Relaxed structures: MoBr6

In MoBr6 at 8 GPa, every Br atom was replaced by Cl or I. Each began in the structure of MoBr6, and the atoms and the lattice relaxed at 8 GPa within its symmetry.

MoBr6 (R-3), at 8 GPa, relaxed in vdW-DF3-opt2 (Quantum ESPRESSO):
{"group": "R-3", "cell": {"a": 5.868, "c": 16.139}, "sites": [["Br", "18f", 0.0015, 0.6598, 0.9139], ["Mo", "3a", 0, 0, 0]]}

MoCl6 (R-3), at 8 GPa, relaxed in r2SCAN+rVV10 (our DFT code):
{"group": "R-3", "cell": {"a": 5.562, "c": 15.395}, "sites": [["Cl", "18f", 0.0001, 0.6669, 0.2485], ["Mo", "3a", 0, 0, 0]]}

MoCl6 (R-3), at 8 GPa, relaxed in rVV10 (our DFT code):
{"group": "R-3", "cell": {"a": 5.591, "c": 15.477}, "sites": [["Cl", "18f", 0.0003, 0.6646, 0.9147], ["Mo", "3a", 0, 0, 0]]}

MoCl6 (R-3), at 8 GPa, relaxed in LDA (GPAW):
{"group": "R-3", "cell": {"a": 5.434, "c": 15.01}, "sites": [["Cl", "18f", 0.0013, 0.339, 0.9138], ["Mo", "3a", 0, 0, 0]]}

MoI6 (R-3), at 8 GPa, relaxed in r2SCAN+rVV10 (our DFT code):
{"group": "R-3", "cell": {"a": 6.346, "c": 17.361}, "sites": [["I", "18f", 0.0017, 0.3436, 0.914], ["Mo", "3a", 0, 0, 0]]}

MoI6 (R-3), at 8 GPa, relaxed in rVV10 (our DFT code):
{"group": "R-3", "cell": {"a": 6.4, "c": 17.546}, "sites": [["I", "18f", 0.0018, 0.3455, 0.9139], ["Mo", "3a", 0, 0, 0]]}

MoI6 (R-3), at 8 GPa, relaxed in vdW-DF3-opt2 (Quantum ESPRESSO):
{"group": "R-3", "cell": {"a": 6.309, "c": 17.287}, "sites": [["I", "18f", 0.0021, 0.6552, 0.9137], ["Mo", "3a", 0, 0, 0]]}

MoI6 (R-3), at 8 GPa, relaxed in LDA (GPAW):
{"group": "R-3", "cell": {"a": 6.218, "c": 17.035}, "sites": [["I", "18f", 0.0023, 0.3478, 0.9135], ["Mo", "3a", 0, 0, 0]]}
